Relaxed structures: Pt3Cu3Al2

In Pt3Cu3Al2, every Cu atom was replaced by Co or Rh. Each began in the structure of Pt3Cu3Al2, and the atoms and the lattice relaxed within its symmetry.

Pt3Cu3Al2 (Pmmm), relaxed in PBEsol:
{"group": "Pmmm", "cell": {"a": 3.831, "b": 3.895, "c": 7.12}, "sites": [["Al", "2s", 0.5, 0, 0.2486], ["Cu", "1h", 0.5, 0.5, 0.5], ["Cu", "2r", 0, 0.5, 0.2558], ["Pt", "1a", 0, 0, 0], ["Pt", "1c", 0, 0, 0.5], ["Pt", "1f", 0.5, 0.5, 0]]}

Pt3Co3Al2 (Pmmm), spin-polarized, relaxed in PBEsol:
{"group": "Pmmm", "cell": {"a": 3.732, "b": 3.881, "c": 7.141}, "sites": [["Al", "2s", 0.5, 0, 0.2534], ["Co", "1h", 0.5, 0.5, 0.5], ["Co", "2r", 0, 0.5, 0.265], ["Pt", "1a", 0, 0, 0], ["Pt", "1c", 0, 0, 0.5], ["Pt", "1f", 0.5, 0.5, 0]]}

Pt3Rh3Al2 (Pmmm), relaxed in PBEsol:
{"group": "Pmmm", "cell": {"a": 3.781, "b": 3.827, "c": 7.75}, "sites": [["Al", "2r", 0, 0.5, 0.2544], ["Pt", "1a", 0, 0, 0], ["Pt", "1c", 0, 0, 0.5], ["Pt", "1f", 0.5, 0.5, 0], ["Rh", "1h", 0.5, 0.5, 0.5], ["Rh", "2s", 0.5, 0, 0.252]]}

Pt3Rh3Al2 (Pmmm), held on the lattice of Pt3Cu3Al2, relaxed in r2SCAN:
{"group": "Pmmm", "cell": {"a": 3.848, "b": 3.924, "c": 7.109}, "sites": [["Al", "2s", 0.5, 0, 0.2535], ["Pt", "1a", 0, 0, 0], ["Pt", "1c", 0, 0, 0.5], ["Pt", "1f", 0.5, 0.5, 0], ["Rh", "1h", 0.5, 0.5, 0.5], ["Rh", "2r", 0, 0.5, 0.2528]]}

Pt3Rh3Al2 (Pmmm), held on the lattice of Pt3Cu3Al2, relaxed in PBEsol:
{"group": "Pmmm", "cell": {"a": 3.831, "b": 3.894, "c": 7.12}, "sites": [["Al", "2s", 0.5, 0, 0.2536], ["Pt", "1a", 0, 0, 0], ["Pt", "1c", 0, 0, 0.5], ["Pt", "1f", 0.5, 0.5, 0], ["Rh", "1h", 0.5, 0.5, 0.5], ["Rh", "2r", 0, 0.5, 0.2529]]}
